Ga2PF (R3m)

Ga2PF was built from Ga2PCl (R3m; itself made from GaS by substitution) by replacing Cl by F.

Method
VASP relaxed the cell in rev-vdW-DF2, with PBE PAW potentials (F, P, Ga_d), a 520 eV cutoff, Gaussian smearing of 0.02 eV. That geometry also served for rSCAN (GPAW).

Computing times, on virtual CPUs of a shared server
Method | k-points | One run
rev-vdW-DF2 (VASP) | 8×8×8 | not given
rSCAN (GPAW) | 8×8×8 | 3.9 min on 2 CPUs
One run is the wall time to compute the 4-atom cell from scratch, at fixed geometry with those k-points, plus any analysis of its bands, orbitals and charges, which differs between methods.

The cell's proportions changed by 36% as it relaxed. A machine-learned potential finds that this structure, once disturbed, distorts and gains at least 26 meV per atom. The formation energy's elemental references include orthorhombic P.

Structure
data_Ga2PF
_symmetry_space_group_name_H-M 'R3m'
_symmetry_Int_Tables_number 160
_cell_length_a 3.88
_cell_length_b 3.88
_cell_length_c 16.886
_cell_angle_alpha 90
_cell_angle_beta 90
_cell_angle_gamma 120
loop_
_atom_site_label
_atom_site_fract_x
_atom_site_fract_y
_atom_site_fract_z
P1 0 0 0.2253
F1 0 0 0.7525
Ga1 0 0 0.0841
Ga2 0 0 0.9381

Properties
Property | Method and value
Band gap (eV) | rev-vdW-DF2 gives 0.87, rSCAN gives 1.32
Formation energy (eV/atom) | rev-vdW-DF2 gives −0.998
Volume per atom (Å³) | rev-vdW-DF2 gives 18.34

In rev-vdW-DF2 the gap is direct; the valence edge is mainly P p and Ga p; the conduction edge is mainly Ga s and P s.